Relaxed structures: Pb2SnSeTe2

In Pb2SnSeTe2, every Sn atom was replaced by Ge, Cd or Hg. Each began in the structure of Pb2SnSeTe2, and the atoms and the lattice relaxed within its symmetry.

Pb2SnSeTe2 (Imm2), relaxed in r2SCAN (our DFT code):
{"group": "Imm2", "cell": {"a": 4.49, "b": 6.369, "c": 13.604}, "sites": [["Pb", "2b", 0, 0.5, 0.0179], ["Pb", "2b", 0, 0.5, 0.6704], ["Se", "2a", 0, 0, 0.6654], ["Sn", "2b", 0, 0.5, 0.3287], ["Te", "2a", 0, 0, 0.3321], ["Te", "2a", 0, 0, 0.9855]]}

Pb2SnSeTe2 (Imm2), relaxed in PBEsol (our DFT code):
{"group": "Imm2", "cell": {"a": 4.434, "b": 6.287, "c": 13.32}, "sites": [["Pb", "2b", 0, 0.5, 0.0133], ["Pb", "2b", 0, 0.5, 0.666], ["Se", "2a", 0, 0, 0.671], ["Sn", "2b", 0, 0.5, 0.3234], ["Te", "2a", 0, 0, 0.3368], ["Te", "2a", 0, 0, 0.9894]]}

Pb2SnSeTe2 (Imm2), relaxed in r2SCAN+rVV10 (our DFT code):
{"group": "Imm2", "cell": {"a": 4.465, "b": 6.329, "c": 13.428}, "sites": [["Pb", "2b", 0, 0.5, 0.0148], ["Pb", "2b", 0, 0.5, 0.6675], ["Se", "2a", 0, 0, 0.669], ["Sn", "2b", 0, 0.5, 0.3253], ["Te", "2a", 0, 0, 0.3351], ["Te", "2a", 0, 0, 0.9883]]}

Pb2SnSeTe2 (Imm2), relaxed in HSE06 (our DFT code):
{"group": "Imm2", "cell": {"a": 4.48, "b": 6.357, "c": 13.563}, "sites": [["Pb", "2b", 0, 0.5, 0.0173], ["Pb", "2b", 0, 0.5, 0.6702], ["Se", "2a", 0, 0, 0.6658], ["Sn", "2b", 0, 0.5, 0.3282], ["Te", "2a", 0, 0, 0.3326], ["Te", "2a", 0, 0, 0.986]]}

Pb2SnSeTe2 (Imm2), relaxed in LDA (CP2K):
{"group": "Imm2", "cell": {"a": 4.381, "b": 6.212, "c": 13.163}, "sites": [["Pb", "2b", 0, 0.5, 0.0139], ["Pb", "2b", 0, 0.5, 0.6668], ["Se", "2a", 0, 0, 0.6692], ["Sn", "2b", 0, 0.5, 0.324], ["Te", "2a", 0, 0, 0.3361], ["Te", "2a", 0, 0, 0.9901]]}

Pb2GeSeTe2 (Imm2), unstable to distortion according to a learned potential, relaxed in PBEsol (our DFT code):
{"group": "Imm2", "cell": {"a": 4.325, "b": 6.14, "c": 13.215}, "sites": [["Ge", "2b", 0, 0.5, 0.3278], ["Pb", "2b", 0, 0.5, 0.0212], ["Pb", "2b", 0, 0.5, 0.6678], ["Se", "2a", 0, 0, 0.6764], ["Te", "2a", 0, 0, 0.334], ["Te", "2a", 0, 0, 0.9728]]}

Pb2GeSeTe2 (Imm2), unstable to distortion according to a learned potential, relaxed in HSE06 (our DFT code):
{"group": "Imm2", "cell": {"a": 4.359, "b": 6.211, "c": 13.606}, "sites": [["Ge", "2b", 0, 0.5, 0.3337], ["Pb", "2b", 0, 0.5, 0.0236], ["Pb", "2b", 0, 0.5, 0.6734], ["Se", "2a", 0, 0, 0.6689], ["Te", "2a", 0, 0, 0.3305], ["Te", "2a", 0, 0, 0.9698]]}

Pb2GeSeTe2 (Imm2), unstable to distortion according to a learned potential, relaxed in LDA (CP2K):
{"group": "Imm2", "cell": {"a": 4.274, "b": 6.076, "c": 13.115}, "sites": [["Ge", "2b", 0, 0.5, 0.3294], ["Pb", "2b", 0, 0.5, 0.0224], ["Pb", "2b", 0, 0.5, 0.6697], ["Se", "2a", 0, 0, 0.6728], ["Te", "2a", 0, 0, 0.3322], ["Te", "2a", 0, 0, 0.9736]]}

Pb2CdSeTe2 (Imm2), relaxed in PBEsol (our DFT code):
{"group": "Imm2", "cell": {"a": 4.361, "b": 6.223, "c": 13.053}, "sites": [["Cd", "2b", 0, 0.5, 0.3213], ["Pb", "2b", 0, 0.5, 0.0135], ["Pb", "2b", 0, 0.5, 0.6644], ["Se", "2a", 0, 0, 0.6817], ["Te", "2a", 0, 0, 0.3374], ["Te", "2a", 0, 0, 0.9818]]}

Pb2CdSeTe2 (Imm2), relaxed in HSE06 (our DFT code):
{"group": "Imm2", "cell": {"a": 4.406, "b": 6.307, "c": 13.214}, "sites": [["Cd", "2b", 0, 0.5, 0.3209], ["Pb", "2b", 0, 0.5, 0.0115], ["Pb", "2b", 0, 0.5, 0.6652], ["Se", "2a", 0, 0, 0.6818], ["Te", "2a", 0, 0, 0.3375], ["Te", "2a", 0, 0, 0.9831]]}

Pb2CdSeTe2 (Imm2), relaxed in LDA (CP2K):
{"group": "Imm2", "cell": {"a": 4.323, "b": 6.135, "c": 12.904}, "sites": [["Cd", "2b", 0, 0.5, 0.3208], ["Pb", "2b", 0, 0.5, 0.013], ["Pb", "2b", 0, 0.5, 0.6645], ["Se", "2a", 0, 0, 0.6796], ["Te", "2a", 0, 0, 0.3376], ["Te", "2a", 0, 0, 0.9845]]}

Pb2HgSeTe2 (Imm2), unstable to distortion according to a learned potential, relaxed in r2SCAN+rVV10 (our DFT code):
{"group": "Imm2", "cell": {"a": 4.442, "b": 6.227, "c": 13.117}, "sites": [["Hg", "2b", 0, 0.5, 0.325], ["Pb", "2b", 0, 0.5, 0.0154], ["Pb", "2b", 0, 0.5, 0.6649], ["Se", "2a", 0, 0, 0.6743], ["Te", "2a", 0, 0, 0.3353], ["Te", "2a", 0, 0, 0.985]]}

Pb2HgSeTe2 (Imm2), unstable to distortion according to a learned potential, relaxed in LDA (CP2K):
{"group": "Imm2", "cell": {"a": 4.37, "b": 6.091, "c": 12.872}, "sites": [["Hg", "2b", 0, 0.5, 0.3232], ["Pb", "2b", 0, 0.5, 0.0158], ["Pb", "2b", 0, 0.5, 0.6641], ["Se", "2a", 0, 0, 0.6739], ["Te", "2a", 0, 0, 0.3361], ["Te", "2a", 0, 0, 0.9868]]}

Pb2GeSeTe2 (Imm2), held on the lattice of Pb2SnSeTe2, relaxed in r2SCAN (our DFT code):
{"group": "Imm2", "cell": {"a": 4.489, "b": 6.367, "c": 13.626}, "sites": [["Ge", "2b", 0, 0.5, 0.3379], ["Pb", "2b", 0, 0.5, 0.0242], ["Pb", "2b", 0, 0.5, 0.6745], ["Se", "2a", 0, 0, 0.6643], ["Te", "2a", 0, 0, 0.3286], ["Te", "2a", 0, 0, 0.9704]]}

Pb2GeSeTe2 (Imm2), held on the lattice of Pb2SnSeTe2, relaxed in PBEsol (our DFT code):
{"group": "Imm2", "cell": {"a": 4.435, "b": 6.283, "c": 13.317}, "sites": [["Ge", "2b", 0, 0.5, 0.3311], ["Pb", "2b", 0, 0.5, 0.0222], ["Pb", "2b", 0, 0.5, 0.6705], ["Se", "2a", 0, 0, 0.672], ["Te", "2a", 0, 0, 0.3321], ["Te", "2a", 0, 0, 0.9721]]}

Pb2GeSeTe2 (Imm2), held on the lattice of Pb2SnSeTe2, relaxed in HSE06 (our DFT code):
{"group": "Imm2", "cell": {"a": 4.476, "b": 6.354, "c": 13.592}, "sites": [["Ge", "2b", 0, 0.5, 0.3364], ["Pb", "2b", 0, 0.5, 0.024], ["Pb", "2b", 0, 0.5, 0.6747], ["Se", "2a", 0, 0, 0.6656], ["Te", "2a", 0, 0, 0.3292], ["Te", "2a", 0, 0, 0.9702]]}

Pb2GeSeTe2 (Imm2), held on the lattice of Pb2SnSeTe2, relaxed in LDA (CP2K):
{"group": "Imm2", "cell": {"a": 4.382, "b": 6.209, "c": 13.153}, "sites": [["Ge", "2b", 0, 0.5, 0.3319], ["Pb", "2b", 0, 0.5, 0.0231], ["Pb", "2b", 0, 0.5, 0.6713], ["Se", "2a", 0, 0, 0.6696], ["Te", "2a", 0, 0, 0.3307], ["Te", "2a", 0, 0, 0.9735]]}
